Relaxed structures from a DFT study of Be on Y's site in Y2O3 (Ia-3)

They can include metastable forms and reference structures, such as a clean host or a free molecule. Learned potentials proposed many of the starting structures, and made any amorphous part.

A periodic cell (BeO48Y31, charge -1), relaxed in r2SCAN:
80
Lattice="0 0 -10.6087 0 10.6087 0 10.6087 0 0" pbc="T T T"
Y 2.63 2.955 -10.576
Y 0.002 5.288 -10.591
Y 7.95 7.616 -10.583
O 3.816 1.359 -9.565
O 6.781 3.907 -9.582
O 1.496 6.727 -9.564
O 8.924 9.121 -9.399
O 1.366 9.768 -9.388
O 1.063 3.828 -9.204
O 6.326 6.76 -9.229
O 4.236 9.075 -9.227
O 6.634 1.004 -9.129
O 9.37 1.708 -9.088
O 3.908 4.244 -9.119
O 9.257 6.319 -9.1
Y 10.571 8.06 -8.397
Y 5.316 2.634 -8.318
Y 2.974 0.01 -7.99
Y 8.331 0.045 -8.001
Y 7.624 5.272 -7.968
Y 2.296 5.327 -7.948
Y 10.584 2.655 -7.604
Y 5.329 7.953 -7.609
O 1.384 1.029 -6.792
O 9.232 4.283 -6.753
O 3.939 6.344 -6.795
O 6.694 9.572 -6.799
O 4.248 1.482 -6.706
O 6.358 3.788 -6.681
O 1.04 6.842 -6.7
O 9.634 9.144 -6.667
O 6.822 6.672 -6.352
O 3.792 9.227 -6.366
O 9.149 1.39 -6.255
O 1.512 3.959 -6.319
Y 10.607 0.013 -5.282
Y 2.655 2.309 -5.316
Y 7.982 3 -5.269
Y 0.002 5.337 -5.297
Y 5.323 5.295 -5.309
Y 2.647 7.61 -5.304
Y 7.988 8.315 -5.329
Y 5.314 10.6 -5.33
O 6.773 1.375 -4.284
O 3.824 3.915 -4.27
O 9.133 6.711 -4.234
O 1.512 9.228 -4.222
O 6.339 9.081 -3.966
O 1.086 1.501 -3.888
O 9.601 3.83 -3.896
O 4.257 6.768 -3.937
O 3.934 1.036 -3.832
O 6.697 4.264 -3.795
O 1.375 6.367 -3.773
O 9.234 9.556 -3.807
Y 5.31 2.635 -3.001
Y 10.604 7.999 -2.942
Y 2.338 0.001 -2.675
Y 7.6 0.003 -2.652
Y 2.989 5.264 -2.656
Y 8.328 5.309 -2.634
Y 10.576 2.598 -2.269
Y 5.327 7.928 -2.336
O 9.073 1.215 -1.683
O 1.396 4.2 -1.462
O 6.679 6.318 -1.502
O 3.937 9.52 -1.521
O 6.255 1.444 -1.39
O 4.239 3.771 -1.375
O 9.592 6.814 -1.353
O 1.073 9.215 -1.31
O 3.816 6.64 -1.066
O 6.786 9.197 -1.064
O 9.123 3.97 -1.011
O 1.458 1.177 -0.884
Be 1.015 10.4 -0.21
Y 7.988 2.267 -0.025
Y 5.312 5.261 -0.009
Y 2.709 8.248 -0.023
Y 5.317 10.583 -0.009

A periodic cell (BeO48Y31, charge +1), relaxed in r2SCAN:
80
Lattice="0 0 -10.6087 0 10.6087 0 10.6087 0 0" pbc="T T T"
Y 5.337 0.004 -10.594
Y 8.038 2.249 -10.577
Y 2.626 2.988 -10.582
Y 7.903 7.581 -10.602
O 0.628 9.662 -10.483
O 6.821 3.899 -9.573
O 3.838 1.385 -9.547
O 1.461 6.798 -9.536
O 9.815 1.332 -9.389
O 8.766 8.988 -9.261
O 1.055 3.868 -9.228
O 6.285 6.759 -9.226
O 4.124 9.127 -9.179
O 6.727 1.051 -9.097
O 3.923 4.267 -9.105
O 9.229 6.251 -9.122
Y 10.44 7.902 -8.362
Y 5.341 2.679 -8.314
Y 8.327 10.582 -7.95
Y 3.136 0.099 -7.856
Y 2.304 5.343 -7.946
Y 7.601 5.279 -7.95
Y 0.04 2.614 -7.664
Y 5.326 7.955 -7.588
O 1.424 0.971 -6.835
O 9.248 4.229 -6.826
O 3.923 6.375 -6.774
O 4.305 1.486 -6.659
O 6.355 3.805 -6.677
O 1.015 6.814 -6.691
O 6.692 9.586 -6.748
O 9.654 9.117 -6.634
O 9.195 1.385 -6.358
O 1.509 3.899 -6.367
O 6.812 6.692 -6.343
O 3.827 9.255 -6.299
Y 2.678 2.328 -5.274
Y 7.985 2.977 -5.314
Y 0.005 5.288 -5.326
Y 5.318 5.308 -5.296
Y 2.639 7.626 -5.277
Y 7.984 8.313 -5.299
Y 0.03 10.604 -5.275
Y 5.355 10.595 -5.221
O 3.836 3.918 -4.259
O 6.861 1.357 -4.21
O 9.135 6.688 -4.249
O 1.525 9.238 -4.098
O 1.083 1.523 -3.909
O 9.567 3.81 -3.934
O 4.255 6.796 -3.923
O 6.396 9.109 -3.888
O 3.938 1.058 -3.756
O 6.698 4.251 -3.821
O 1.372 6.339 -3.806
O 9.261 9.563 -3.799
Y 5.354 2.649 -2.97
Y 10.569 7.925 -2.988
Y 3.004 5.281 -2.665
Y 8.297 5.291 -2.656
Y 2.296 0.088 -2.574
Y 7.695 10.586 -2.58
Y 10.601 2.667 -2.301
Y 5.31 7.954 -2.321
O 1.387 4.258 -1.498
O 6.646 6.316 -1.524
O 3.916 9.574 -1.464
O 9.363 0.977 -1.375
O 4.246 3.771 -1.373
O 9.563 6.8 -1.371
O 6.409 1.478 -1.342
O 1.026 9.148 -1.247
O 9.122 3.914 -1.04
O 3.796 6.672 -1.04
O 6.771 9.214 -1.032
O 1.336 1.394 -0.926
Be 10.565 0.672 -0.184
Y 0.005 5.302 -0.023
Y 5.31 5.259 -0.008
Y 2.72 8.254 -0.03

A periodic cell (BeO48Y31, charge +3), relaxed in r2SCAN:
80
Lattice="0 0 -10.6087 0 10.6087 0 10.6087 0 0" pbc="T T T"
Y 0.015 5.293 -10.601
Y 8.059 2.254 -10.524
Y 2.69 3.025 -10.537
Y 2.759 8.275 -10.495
Be 10.41 10.427 -9.731
O 3.807 1.365 -9.621
O 6.867 3.881 -9.581
O 1.508 6.7 -9.57
O 9.222 9.297 -9.58
O 1.225 9.687 -9.319
O 9.741 1.238 -9.233
O 1.047 3.813 -9.236
O 6.366 6.803 -9.248
O 4.253 9.111 -9.218
O 6.715 1.026 -9.114
O 3.931 4.243 -9.14
O 9.248 6.365 -9.143
Y 5.333 2.644 -8.31
Y 0.008 7.94 -8.317
Y 2.959 0.018 -7.98
Y 7.631 5.3 -7.971
Y 2.321 5.303 -7.949
Y 8.29 10.566 -7.911
Y 0.033 2.59 -7.638
Y 5.303 7.92 -7.604
O 9.246 4.209 -6.858
O 1.388 0.999 -6.776
O 3.925 6.333 -6.782
O 6.67 9.526 -6.798
O 4.255 1.468 -6.733
O 6.351 3.797 -6.703
O 1.058 6.801 -6.69
O 9.579 9.091 -6.671
O 1.506 3.901 -6.378
O 6.801 6.662 -6.356
O 3.764 9.232 -6.352
O 9.133 1.344 -6.345
Y 0.005 5.269 -5.385
Y 2.693 2.332 -5.347
Y 7.955 2.977 -5.348
Y 5.317 5.282 -5.311
Y 2.669 7.586 -5.29
Y 7.93 8.275 -5.331
Y 5.31 10.599 -5.35
Y 10.604 10.598 -5.301
O 6.821 1.343 -4.273
O 9.117 6.657 -4.283
O 3.851 3.897 -4.247
O 1.496 9.186 -4.074
O 9.562 3.819 -3.974
O 1.098 1.511 -3.935
O 4.265 6.773 -3.911
O 6.333 9.111 -3.92
O 3.97 1.039 -3.815
O 6.711 4.245 -3.818
O 1.365 6.28 -3.824
O 9.228 9.527 -3.813
Y 10.518 7.829 -3.12
Y 5.379 2.655 -2.989
Y 2.4 0.061 -2.78
Y 3.031 5.272 -2.658
Y 8.281 5.277 -2.657
Y 7.591 10.522 -2.71
Y 0.038 2.787 -2.429
Y 5.285 7.93 -2.296
O 9.505 0.939 -1.504
O 1.425 4.179 -1.493
O 6.721 6.362 -1.497
O 3.774 9.544 -1.452
O 6.543 1.482 -1.374
O 4.287 3.761 -1.363
O 9.65 6.847 -1.379
O 1.247 1.178 -1.054
O 9.15 3.871 -1.079
O 6.755 9.226 -1.053
O 0.094 0.234 -0.982
O 3.826 6.671 -1.01
Y 5.343 0.024 -0.002
Y 5.364 5.281 -0.015
Y 7.985 7.658 -0.001

A periodic cell (BeO48Y31, atomic moments summing to 0.8 μB), relaxed in r2SCAN:
80
Lattice="0 0 -10.6087 0 10.6087 0 10.6087 0 0" pbc="T T T"
Y 2.634 2.955 -10.579
Y 0.007 5.297 -10.597
Y 7.936 7.596 -10.607
O 3.823 1.36 -9.569
O 6.785 3.913 -9.575
O 1.499 6.72 -9.564
O 8.924 9.122 -9.399
O 1.362 9.763 -9.383
O 1.048 3.82 -9.209
O 6.328 6.761 -9.233
O 4.243 9.083 -9.231
O 6.652 1.018 -9.121
O 9.382 1.664 -9.099
O 3.904 4.241 -9.118
O 9.258 6.351 -9.096
Y 10.606 8.05 -8.383
Y 5.309 2.643 -8.309
Y 2.978 0.011 -7.989
Y 8.298 0.012 -7.966
Y 7.619 5.288 -7.96
Y 2.301 5.324 -7.949
Y 0.011 2.673 -7.581
Y 5.316 7.947 -7.61
O 1.384 1.032 -6.79
O 9.238 4.28 -6.768
O 3.934 6.343 -6.795
O 6.687 9.563 -6.794
O 4.247 1.483 -6.704
O 6.36 3.798 -6.683
O 1.04 6.843 -6.705
O 9.624 9.137 -6.672
O 6.816 6.675 -6.351
O 3.79 9.227 -6.369
O 9.144 1.393 -6.3
O 1.509 3.955 -6.321
Y 0.002 0.009 -5.284
Y 2.661 2.308 -5.309
Y 7.973 3.004 -5.279
Y 0.002 5.343 -5.296
Y 5.317 5.298 -5.307
Y 2.648 7.611 -5.302
Y 7.983 8.304 -5.321
Y 5.305 10.601 -5.327
O 6.783 1.372 -4.286
O 3.825 3.916 -4.269
O 9.132 6.71 -4.232
O 1.507 9.233 -4.228
O 6.34 9.085 -3.96
O 1.078 1.5 -3.888
O 9.599 3.824 -3.902
O 4.255 6.773 -3.935
O 3.935 1.038 -3.827
O 6.699 4.262 -3.803
O 1.374 6.367 -3.774
O 9.235 9.566 -3.803
Y 5.311 2.641 -3.007
Y -0.001 7.998 -2.942
Y 2.336 0.001 -2.676
Y 2.992 5.267 -2.658
Y 7.587 10.593 -2.667
Y 8.324 5.307 -2.641
Y 10.593 2.621 -2.278
Y 5.322 7.924 -2.337
O 9.076 1.21 -1.649
O 1.393 4.203 -1.462
O 6.678 6.316 -1.502
O 3.945 9.529 -1.516
O 6.286 1.452 -1.392
O 4.241 3.765 -1.376
O 9.589 6.808 -1.357
O 1.077 9.211 -1.308
O 3.818 6.641 -1.067
O 6.795 9.201 -1.057
O 9.121 3.959 -1.011
O 1.443 1.178 -0.88
Be 1.021 10.394 -0.207
Y 7.951 2.294 -0.027
Y 5.303 5.261 -0.009
Y 2.716 8.245 -0.023
Y 5.313 10.585 -0.006

A periodic cell (BeO48Y31, charge +2, atomic moments summing to 0.9 μB), relaxed in r2SCAN:
80
Lattice="0 0 -10.6087 0 10.6087 0 10.6087 0 0" pbc="T T T"
Y 5.321 0.011 -10.598
Y 7.999 2.277 -10.592
Y 2.634 2.991 -10.574
O 0.51 9.722 -10.538
O 6.82 3.905 -9.561
O 3.831 1.38 -9.539
O 1.465 6.811 -9.512
O 9.785 1.374 -9.409
O 9.038 9.077 -9.419
O 1.061 3.876 -9.225
O 6.315 6.793 -9.23
O 4.111 9.114 -9.175
O 6.73 1.035 -9.106
O 3.932 4.266 -9.103
O 9.219 6.279 -9.108
Y 5.344 2.672 -8.307
Y 10.482 7.824 -8.273
Y 8.362 10.592 -7.977
Y 2.325 5.322 -7.928
Y 7.597 5.28 -7.936
Y 3.135 0.093 -7.843
Y 0.041 2.626 -7.667
Y 5.315 7.944 -7.578
O 1.412 0.96 -6.838
O 9.253 4.232 -6.823
O 3.924 6.367 -6.76
O 6.709 9.577 -6.791
O 4.304 1.484 -6.656
O 6.355 3.8 -6.674
O 1.039 6.793 -6.652
O 9.621 9.109 -6.655
O 9.18 1.372 -6.391
O 1.512 3.886 -6.365
O 6.806 6.687 -6.338
O 3.832 9.251 -6.289
Y 2.679 2.322 -5.275
Y 7.977 2.972 -5.319
Y 0.015 5.266 -5.311
Y 5.319 5.298 -5.289
Y 2.66 7.618 -5.25
Y 7.966 8.31 -5.304
Y 0.02 10.603 -5.275
Y 5.365 10.595 -5.235
O 3.831 3.908 -4.255
O 9.136 6.683 -4.259
O 6.857 1.355 -4.215
O 1.516 9.235 -4.079
O 1.075 1.516 -3.91
O 9.562 3.803 -3.936
O 4.264 6.784 -3.905
O 6.39 9.11 -3.889
O 3.93 1.041 -3.757
O 6.698 4.245 -3.816
O 1.375 6.331 -3.79
O 9.252 9.56 -3.806
Y 5.347 2.645 -2.975
Y 10.55 7.903 -3.023
Y 3.012 5.266 -2.661
Y 8.29 5.287 -2.663
Y 2.302 0.097 -2.591
Y 7.682 10.593 -2.588
Y 10.597 2.685 -2.316
Y 5.32 7.951 -2.321
O 1.389 4.251 -1.489
O 6.672 6.331 -1.511
O 3.877 9.55 -1.461
O 9.333 1.021 -1.399
O 4.254 3.771 -1.365
O 9.578 6.809 -1.371
O 6.385 1.474 -1.345
O 0.959 9.14 -1.17
O 9.12 3.933 -1.04
O 3.82 6.657 -1.029
O 6.773 9.218 -1.013
O 1.308 1.375 -0.898
Be 10.481 0.777 -0.21
Y 0.006 5.296 -0.02
Y 5.329 5.255 -0.002
Y 7.928 7.585 -0.013
Y 2.767 8.201 -0.018

A periodic cell (BeO48Y31, charge -1), relaxed in r2SCAN:
80
Lattice="0 0 -10.6087 0 10.6087 0 10.6087 0 0" pbc="T T T"
Y 2.61 2.972 -10.588
Y 5.288 5.307 -10.578
Y 7.934 7.62 -10.585
Y 2.692 8.343 -10.581
Y 5.227 10.554 -10.525
O 6.775 3.917 -9.564
O 1.494 6.742 -9.565
O 9.153 9.252 -9.578
O 4.431 8.884 -9.386
O 3.43 1.236 -9.321
O 9.53 1.523 -9.259
O 1.014 3.852 -9.255
O 6.39 6.746 -9.214
O 6.617 1.046 -9.105
O 3.896 4.219 -9.114
O 9.264 6.387 -9.1
O 1.475 9.798 -9.103
Be 2.282 0.424 -8.42
Y 0.043 8.008 -8.313
Y 5.238 2.612 -8.235
Y 8.301 0.014 -7.973
Y 2.297 5.318 -7.961
Y 7.613 5.308 -7.954
Y 0.011 2.667 -7.653
Y 5.272 7.994 -7.585
O 1.515 1.029 -7.1
O 9.249 4.257 -6.801
O 3.917 6.292 -6.805
O 6.728 9.581 -6.807
O 6.387 3.832 -6.704
O 1.035 6.806 -6.693
O 9.58 9.126 -6.716
O 4.482 1.698 -6.465
O 9.171 1.376 -6.372
O 1.496 3.921 -6.369
O 6.801 6.683 -6.331
O 3.997 9.065 -6.111
Y 2.713 2.29 -5.379
Y 0.056 10.578 -5.374
Y 7.956 2.982 -5.313
Y 0.003 5.307 -5.313
Y 5.306 5.286 -5.311
Y 2.691 7.592 -5.295
Y 7.955 8.315 -5.312
Y 5.291 10.604 -5.334
O 3.794 3.913 -4.252
O 9.12 6.693 -4.265
O 1.489 9.213 -4.272
O 6.84 1.381 -4.217
O 1.035 1.487 -4.018
O 9.553 3.826 -3.939
O 4.276 6.751 -3.896
O 6.397 9.097 -3.89
O 9.266 9.599 -3.854
O 3.913 1.032 -3.788
O 6.681 4.25 -3.814
O 1.366 6.329 -3.788
Y 5.291 2.625 -3.002
Y 0 7.965 -3.005
Y 2.295 0.001 -2.687
Y 8.283 5.318 -2.661
Y 2.996 5.286 -2.643
Y 7.6 10.604 -2.642
Y 10.595 2.66 -2.346
Y 5.294 7.961 -2.295
O 9.218 1.069 -1.511
O 1.358 4.252 -1.485
O 6.67 6.349 -1.479
O 3.901 9.588 -1.507
O 6.304 1.474 -1.354
O 4.241 3.775 -1.351
O 9.539 6.817 -1.383
O 1.019 9.129 -1.373
O 1.474 1.395 -1.106
O 9.101 3.941 -1.057
O 3.79 6.676 -1.043
O 6.769 9.242 -1
Y 10.602 0.033 -0.039
Y 7.904 2.32 -0.01
Y 10.598 5.337 -0.018

A periodic cell (BeO48Y31, charge +1), relaxed in r2SCAN:
80
Lattice="0 0 -10.6087 0 10.6087 0 10.6087 0 0" pbc="T T T"
Y 5.274 5.314 -10.607
O 4.035 1.607 -9.927
O 6.749 3.93 -9.58
O 1.422 6.786 -9.535
O 9.293 9.224 -9.549
O 9.573 1.492 -9.254
O 1.01 3.845 -9.234
O 6.266 6.894 -9.231
O 4.06 9.151 -9.165
O 6.712 1.01 -9.124
O 3.889 4.314 -9.11
O 9.163 6.331 -9.089
O 2.738 9.805 -8.752
Y 5.212 2.57 -8.352
Y 10.495 7.813 -8.23
Y 2.283 5.301 -7.954
Y 8.323 10.596 -7.959
Y 7.538 5.265 -7.95
Y 0.038 2.606 -7.63
Y 5.252 7.97 -7.542
Be 2.982 0.002 -7.217
O 1.519 0.749 -6.834
O 4.103 1.294 -6.83
O 9.217 4.227 -6.847
O 3.882 6.373 -6.783
O 6.678 9.551 -6.81
O 6.293 3.764 -6.693
O 1.005 6.75 -6.66
O 9.543 9.071 -6.674
O 9.173 1.352 -6.368
O 1.48 3.855 -6.374
O 6.749 6.677 -6.352
O 3.704 9.32 -6.319
Y 5.29 0.003 -5.346
Y 2.654 2.247 -5.347
Y 7.941 2.977 -5.338
Y 5.266 5.277 -5.319
Y 10.591 5.263 -5.297
Y 2.619 7.633 -5.298
Y 7.936 8.283 -5.292
Y 0.033 10.556 -5.312
O 6.78 1.377 -4.304
O 3.781 3.9 -4.302
O 9.105 6.666 -4.261
O 1.479 9.214 -4.183
O 1.039 1.491 -3.965
O 9.528 3.799 -3.946
O 4.245 6.801 -3.938
O 6.323 9.12 -3.945
O 3.925 1.043 -3.829
O 6.663 4.263 -3.836
O 1.347 6.344 -3.824
O 9.22 9.544 -3.807
Y 5.293 2.664 -3.006
Y 10.585 7.941 -2.978
Y 7.591 0.003 -2.693
Y 2.985 5.308 -2.692
Y 8.264 5.3 -2.662
Y 2.32 0.017 -2.65
Y 10.603 2.684 -2.355
Y 5.301 7.962 -2.328
O 9.223 1.049 -1.517
O 1.339 4.305 -1.53
O 6.671 6.365 -1.48
O 3.921 9.547 -1.486
O 6.374 1.501 -1.414
O 4.254 3.883 -1.431
O 9.535 6.801 -1.364
O 1.021 9.138 -1.289
O 1.458 1.411 -1.076
O 9.103 3.929 -1.055
O 3.775 6.704 -1.05
O 6.818 9.242 -1.054
Y 10.537 0.111 -0.114
Y 2.639 8.265 -0.07
Y 5.29 0.075 -0.035
Y 7.921 2.337 0
Y 2.65 3.042 -0.037
Y 10.575 5.296 -0.017
Y 7.936 7.636 -0.01

A periodic cell (BeO48Y31, charge +3), relaxed in r2SCAN:
80
Lattice="0 0 -10.6087 0 10.6087 0 10.6087 0 0" pbc="T T T"
Y 7.934 2.362 -10.603
Y 5.264 5.255 -10.605
O 3.671 1.092 -9.576
O 9.263 9.203 -9.552
O 6.735 3.918 -9.549
O 1.45 6.836 -9.515
O 9.565 1.48 -9.267
O 6.192 6.902 -9.256
O 6.654 1.018 -9.157
O 1.004 3.863 -9.249
O 4.073 9.32 -9.249
O 3.88 4.106 -9.108
O 9.138 6.311 -9.11
O 3.133 10.493 -8.943
Y 5.279 2.578 -8.237
Y 10.451 7.779 -8.221
Y 8.316 10.595 -7.958
Y 2.295 5.288 -7.949
Y 7.537 5.273 -7.944
Y 0.027 2.618 -7.632
Y 5.258 7.994 -7.556
Be 3.045 0.17 -7.023
O 1.563 0.795 -6.816
O 9.206 4.232 -6.85
O 3.89 6.386 -6.818
O 6.66 9.572 -6.809
O 4.139 1.369 -6.715
O 6.291 3.755 -6.694
O 1.009 6.738 -6.67
O 9.544 9.085 -6.69
O 9.182 1.356 -6.378
O 1.474 3.872 -6.38
O 6.733 6.7 -6.38
O 3.643 9.376 -6.41
Y 2.63 2.31 -5.283
Y 7.961 2.977 -5.33
Y 5.272 5.301 -5.316
Y 10.584 5.266 -5.302
Y 2.603 7.633 -5.316
Y 7.946 8.283 -5.308
Y 0.043 10.559 -5.322
Y 5.297 10.599 -5.298
O 6.78 1.372 -4.307
O 3.794 3.92 -4.284
O 9.103 6.67 -4.274
O 1.488 9.21 -4.194
O 4.232 6.801 -3.957
O 1.034 1.483 -3.941
O 9.534 3.796 -3.942
O 6.665 4.269 -3.851
O 6.338 9.107 -3.946
O 3.923 1.048 -3.802
O 1.354 6.33 -3.82
O 9.235 9.55 -3.825
Y 5.297 2.671 -3.024
Y 10.582 7.931 -2.995
Y 2.32 0.004 -2.661
Y 7.627 0.006 -2.745
Y 2.974 5.283 -2.701
Y 8.265 5.3 -2.674
Y 10.584 2.674 -2.356
Y 5.323 7.91 -2.367
O 9.199 1.062 -1.529
O 1.356 4.265 -1.488
O 6.654 6.322 -1.468
O 3.964 9.519 -1.509
O 6.353 1.508 -1.406
O 4.211 3.77 -1.374
O 9.53 6.804 -1.373
O 1.045 9.111 -1.289
O 9.105 3.94 -1.05
O 3.775 6.652 -1.071
O 6.85 9.235 -1.079
O 1.453 1.372 -1.046
Y 2.666 8.214 -0.154
Y 5.441 10.605 -0.151
Y 10.479 0.071 -0.143
Y 2.545 3.017 -0.042
Y 10.564 5.314 -0.027
Y 7.927 7.6 -0.016

A periodic cell (BeO48Y31, atomic moments summing to 0.8 μB), relaxed in r2SCAN:
80
Lattice="0 0 -10.6087 0 10.6087 0 10.6087 0 0" pbc="T T T"
Y 7.956 2.308 -10.596
Y 5.282 5.31 -10.605
Y 10.6 5.291 -10.605
O 3.971 1.503 -9.803
O 6.764 3.915 -9.569
O 1.492 6.653 -9.576
O 9.111 9.234 -9.568
O 4.399 8.928 -9.388
O 9.585 1.488 -9.216
O 1.036 3.796 -9.226
O 6.329 6.822 -9.212
O 1.329 9.472 -9.214
O 6.71 1.024 -9.105
O 3.914 4.282 -9.102
O 9.209 6.338 -9.12
Y 5.243 2.582 -8.334
Y 10.606 7.938 -8.299
Y 2.299 5.302 -7.968
Y 7.595 5.277 -7.967
Y 8.321 10.605 -7.954
Y 0.069 2.596 -7.613
Y 5.279 7.997 -7.592
Be 3.028 0.2 -6.918
O 9.247 4.219 -6.846
O 3.911 6.404 -6.802
O 6.672 9.577 -6.784
O 1.586 0.842 -6.741
O 4.138 1.392 -6.705
O 6.319 3.78 -6.687
O 1.034 6.781 -6.686
O 9.561 9.097 -6.679
O 1.493 3.892 -6.35
O 6.796 6.68 -6.362
O 3.652 9.416 -6.425
O 9.195 1.365 -6.343
Y 5.333 0.018 -5.288
Y 7.968 2.993 -5.332
Y 5.309 5.317 -5.318
Y 10.598 5.296 -5.321
Y 2.627 7.644 -5.33
Y 7.957 8.289 -5.306
Y 0.036 10.568 -5.303
Y 2.65 2.348 -5.238
O 6.807 1.381 -4.291
O 3.824 3.951 -4.268
O 9.113 6.67 -4.272
O 1.504 9.227 -4.237
O 4.254 6.834 -3.959
O 1.035 1.505 -3.935
O 9.56 3.809 -3.942
O 1.377 6.352 -3.853
O 6.336 9.123 -3.946
O 3.943 1.073 -3.8
O 6.693 4.271 -3.835
O 9.239 9.552 -3.819
Y 5.326 2.676 -2.982
Y 0.001 7.945 -2.997
Y 7.628 0 -2.652
Y 2.995 5.332 -2.664
Y 8.297 5.302 -2.655
Y 2.318 0.01 -2.639
Y 10.6 2.66 -2.31
Y 5.301 7.962 -2.311
O 9.234 1.044 -1.493
O 1.365 4.284 -1.522
O 6.678 6.342 -1.486
O 3.926 9.567 -1.52
O 6.392 1.504 -1.404
O 4.264 3.852 -1.405
O 9.565 6.794 -1.379
O 1.027 9.133 -1.404
O 1.479 1.395 -1.062
O 3.804 6.687 -1.065
O 6.819 9.225 -1.079
O 9.105 3.922 -1.046
Y 0.017 0.018 -0.004
Y 5.298 0.028 -0.013
Y 2.662 3.002 -0.022
Y 7.955 7.615 -0.009
Y 2.629 8.304 -0.011

A periodic cell (BeO48Y31, charge +2, atomic moments summing to 0.9 μB), relaxed in r2SCAN:
80
Lattice="0 0 -10.6087 0 10.6087 0 10.6087 0 0" pbc="T T T"
Y 5.283 5.27 -10.602
O 3.652 1.245 -9.571
O 6.733 3.889 -9.553
O 1.444 6.833 -9.511
O 9.265 9.208 -9.543
O 4.401 8.881 -9.437
O 9.55 1.482 -9.254
O 1.003 3.864 -9.248
O 6.321 6.774 -9.221
O 6.636 1.014 -9.119
O 3.882 4.162 -9.118
O 9.174 6.3 -9.099
O 2.956 0.151 -8.961
Y 5.27 2.604 -8.25
Y 10.456 7.784 -8.22
Y 2.294 5.3 -7.949
Y 7.553 5.263 -7.943
Y 8.307 10.593 -7.949
Y 0.029 2.614 -7.625
Y 5.258 7.98 -7.615
Be 3.041 0.207 -7.171
O 1.529 0.83 -6.812
O 9.221 4.22 -6.827
O 3.891 6.377 -6.811
O 6.661 9.56 -6.805
O 4.133 1.391 -6.737
O 6.296 3.752 -6.686
O 1.012 6.752 -6.664
O 9.544 9.085 -6.68
O 3.624 9.391 -6.482
O 9.168 1.352 -6.369
O 1.476 3.883 -6.376
O 6.773 6.666 -6.352
Y 2.628 2.3 -5.294
Y 7.953 2.971 -5.32
Y 5.279 5.304 -5.317
Y 10.588 5.274 -5.295
Y 2.619 7.655 -5.331
Y 7.935 8.281 -5.303
Y 0.029 10.563 -5.309
Y 5.269 10.591 -5.329
O 6.763 1.364 -4.307
O 3.794 3.916 -4.285
O 9.109 6.675 -4.254
O 1.486 9.218 -4.198
O 4.237 6.811 -3.962
O 1.02 1.493 -3.94
O 9.531 3.801 -3.935
O 6.32 9.109 -3.948
O 3.908 1.044 -3.824
O 6.663 4.256 -3.834
O 1.362 6.346 -3.826
O 9.225 9.552 -3.806
Y 5.287 2.647 -3.01
Y 10.595 7.944 -2.978
Y 7.585 0 -2.71
Y 2.979 5.295 -2.709
Y 8.265 5.298 -2.666
Y 2.309 0.008 -2.649
Y 5.309 7.928 -2.353
Y 10.574 2.676 -2.345
O 9.198 1.048 -1.521
O 1.344 4.284 -1.507
O 6.659 6.335 -1.476
O 3.944 9.549 -1.542
O 6.32 1.471 -1.385
O 4.216 3.786 -1.382
O 9.529 6.804 -1.367
O 1.045 9.135 -1.274
O 3.783 6.649 -1.084
O 6.832 9.224 -1.059
O 1.45 1.402 -1.048
O 9.091 3.929 -1.039
Y 10.5 0.082 -0.125
Y 2.554 3.056 -0.054
Y 2.73 8.224 -0.099
Y 7.9 2.321 0.001
Y 10.564 5.317 -0.025
Y 7.926 7.597 0
Y 5.36 10.516 -0.036
